Relaxed structures: HfZrS3Se

Sheets with different numbers of (100) layers were taken from layered HfZrS3Se, stacked as in the bulk. Indices refer to the conventional cell of the ordered crystal (C2/m). Each sheet stands free in vacuum, and its atoms and in-plane lattice relaxed.

HfZrS3Se (C2/m), relaxed in rVV10 (our DFT code):
{"group": "C2/m", "cell": {"a": 24.636, "b": 3.714, "c": 6.433, "beta": 104.68}, "sites": [["Hf", "4i", 0.1223, 0, 0.122], ["S", "4i", 0.0608, 0, 0.3896], ["S", "4i", 0.0621, 0.5, 0.8959], ["S", "4i", 0.1827, 0.5, 0.3425], ["Se", "4i", 0.1905, 0, 0.8519], ["Zr", "4i", 0.1205, 0.5, 0.6156]]}

HfZrS3Se (C2/m), relaxed in HSE06+D3 (VASP):
{"group": "C2/m", "cell": {"a": 25.268, "b": 3.665, "c": 6.351, "beta": 104.14}, "sites": [["Hf", "4i", 0.1225, 0, 0.1215], ["S", "4i", 0.0639, 0, 0.3922], ["S", "4i", 0.0649, 0.5, 0.8982], ["S", "4i", 0.1803, 0.5, 0.3392], ["Se", "4i", 0.1879, 0, 0.8503], ["Zr", "4i", 0.1215, 0.5, 0.6159]]}

A sheet of HfZrS3Se (C2/m), 1 layer, relaxed in r2SCAN+D3(BJ) (our DFT code):
6
Lattice="6.3833 0 0 0 3.6858 0 0 0 16.09" pbc="T T F"
S 2.114 0 6.526
S 5.332 1.843 6.545
Zr 3.183 1.843 7.937
Hf 0.018 0 7.958
S 1.048 1.843 9.375
Se 4.269 0 9.57

A sheet of HfZrS3Se (C2/m), 1 layer, relaxed in rVV10 (our DFT code):
6
Lattice="6.4367 0 0 0 3.7176 0 0 0 16.09" pbc="T T F"
S 2.134 0 6.507
S 5.374 1.859 6.527
Zr 3.211 1.859 7.928
Hf 0.018 0 7.959
S 1.058 1.859 9.391
Se 4.301 0 9.599

A sheet of HfZrS3Se (C2/m), 1 layer, relaxed in HSE06+D3 (VASP):
6
Lattice="6.3586 0 0 0 3.6696 0 0 0 16.09" pbc="T T F"
S 2.107 0 6.526
S 5.311 1.835 6.545
Zr 3.17 1.835 7.939
Hf 0.017 0 7.956
S 1.043 1.835 9.373
Se 4.254 0 9.571

A sheet of HfZrS3Se (C2/m), 2 layers, relaxed in r2SCAN+D3(BJ) (our DFT code):
12
Lattice="6.378 0 0 0 3.682 0 0 0 22.0163" pbc="T T F"
S 2.113 0 6.506
S 5.338 1.841 6.534
Hf 0.026 0 7.95
Zr 3.185 1.841 7.918
S 1.058 1.841 9.37
Se 4.265 0 9.547
Se 5.396 1.841 12.469
S 2.226 0 12.646
Zr 0.098 0 14.098
Hf 3.258 1.841 14.067
S 4.324 0 15.482
S 1.171 1.841 15.51

A sheet of HfZrS3Se (C2/m), 2 layers, relaxed in rVV10 (our DFT code):
12
Lattice="6.4353 0 0 0 3.716 0 0 0 22.0163" pbc="T T F"
S 2.133 0 6.492
S 5.384 1.858 6.522
Zr 3.215 1.858 7.912
Hf 0.028 0 7.955
S 1.07 1.858 9.394
Se 4.298 0 9.58
Se 5.451 1.858 12.436
S 2.244 0 12.623
Zr 0.098 0 14.104
Hf 3.286 1.858 14.061
S 4.365 0 15.495
S 1.181 1.858 15.525

A sheet of HfZrS3Se (C2/m), 2 layers, relaxed in HSE06+D3 (VASP):
12
Lattice="6.3553 0 0 0 3.6671 0 0 0 22.0163" pbc="T T F"
S 2.105 0 6.422
S 5.313 1.834 6.446
Zr 3.17 1.834 7.836
Hf 0.021 0 7.859
S 1.048 1.834 9.276
Se 4.25 0 9.464
Se 5.377 1.834 12.553
S 2.224 0 12.74
Zr 0.102 0 14.18
Hf 3.251 1.834 14.157
S 4.314 0 15.57
S 1.168 1.834 15.594

A sheet of HfZrS3Se (C2/m), 3 layers, relaxed in r2SCAN+D3(BJ) (our DFT code):
18
Lattice="6.375 0 0 0 3.6805 0 0 0 28.0062" pbc="T T F"
S 2.11 0 6.498
S 5.334 1.84 6.526
Hf 0.024 0 7.942
Zr 3.182 1.84 7.91
S 1.055 1.84 9.363
Se 4.261 0 9.54
Se 5.398 1.84 12.455
S 2.23 0 12.632
Zr 0.103 0 14.084
Hf 3.261 1.84 14.051
S 4.327 0 15.466
S 1.175 1.84 15.493
S 2.23 0 18.484
S 5.391 1.84 18.464
Zr 0.083 0 19.875
Hf 3.297 1.84 19.898
S 4.326 0 21.315
Se 1.168 1.84 21.51

A sheet of HfZrS3Se (C2/m), 3 layers, relaxed in rVV10 (our DFT code):
18
Lattice="6.4336 0 0 0 3.7152 0 0 0 28.0062" pbc="T T F"
S 2.13 0 6.49
S 5.381 1.858 6.52
Zr 3.212 1.858 7.911
Hf 0.025 0 7.955
S 1.067 1.858 9.393
Se 4.294 0 9.579
Se 5.453 1.858 12.426
S 2.249 0 12.614
Zr 0.104 0 14.094
Hf 3.29 1.858 14.052
S 4.369 0 15.487
S 1.184 1.858 15.516
S 5.443 1.858 18.432
S 2.247 0 18.451
Zr 0.085 0 19.855
Hf 3.328 1.858 19.886
S 4.367 0 21.318
Se 1.176 1.858 21.527

A sheet of HfZrS3Se (C2/m), 3 layers, relaxed in HSE06+D3 (VASP):
18
Lattice="6.3531 0 0 0 3.6661 0 0 0 28.0062" pbc="T T F"
S 2.1 0 6.327
S 5.308 1.833 6.351
Zr 3.165 1.833 7.741
Hf 0.017 0 7.765
S 1.044 1.833 9.182
Se 4.245 0 9.369
Se 5.384 1.833 12.445
S 2.232 0 12.631
Hf 3.258 1.833 14.048
Zr 0.11 0 14.072
S 4.32 0 15.459
S 1.175 1.833 15.483
S 5.372 1.833 18.647
S 2.22 0 18.666
Zr 0.08 0 20.059
Hf 3.284 1.833 20.076
S 4.309 0 21.493
Se 1.164 1.833 21.691

A sheet of HfZrS3Se (C2/m), 5 layers, relaxed in r2SCAN+D3(BJ) (our DFT code):
30
Lattice="6.3735 0 0 0 3.6797 0 0 0 39.9225" pbc="T T F"
S 2.111 0 6.491
S 5.334 1.84 6.519
Hf 0.025 0 7.936
Zr 3.183 1.84 7.903
S 1.057 1.84 9.357
Se 4.261 0 9.534
Se 5.4 1.84 12.443
S 2.232 0 12.619
Hf 3.263 1.84 14.039
Zr 0.106 0 14.072
S 4.328 0 15.454
S 1.177 1.84 15.482
S 5.388 1.84 18.438
S 2.238 0 18.466
Zr 0.086 0 19.847
Hf 3.302 1.84 19.881
S 4.333 0 21.301
Se 1.165 1.84 21.477
Se 2.304 0 24.382
S 5.51 1.84 24.558
Hf 0.167 0 25.978
Zr 3.383 1.84 26.011
S 4.455 0 27.421
S 1.232 1.84 27.394
S 2.295 0 30.388
S 5.509 1.84 30.408
Hf 0.202 0 31.822
Zr 3.362 1.84 31.799
S 1.231 1.84 33.24
Se 4.447 0 33.435

A sheet of HfZrS3Se (C2/m), 5 layers, relaxed in rVV10 (our DFT code):
30
Lattice="6.4332 0 0 0 3.7149 0 0 0 39.9225" pbc="T T F"
S 2.131 0 6.489
S 5.382 1.857 6.519
Zr 3.213 1.857 7.91
Hf 0.027 0 7.953
S 1.068 1.857 9.392
Se 4.295 0 9.578
Se 5.457 1.857 12.425
S 2.253 0 12.612
Hf 3.294 1.857 14.05
Zr 0.108 0 14.092
S 4.373 0 15.485
S 1.189 1.857 15.514
S 2.255 0 18.446
S 5.439 1.857 18.417
Zr 0.086 0 19.839
Hf 3.333 1.857 19.882
S 4.375 0 21.32
Se 1.17 1.857 21.507
Se 2.33 0 24.344
S 5.559 1.857 24.531
Hf 0.167 0 25.97
Zr 3.414 1.857 26.012
S 4.495 0 27.434
S 1.246 1.857 27.405
S 2.32 0 30.348
S 5.557 1.857 30.368
Hf 0.204 0 31.803
Zr 3.395 1.857 31.772
S 1.243 1.857 33.235
Se 4.486 0 33.444
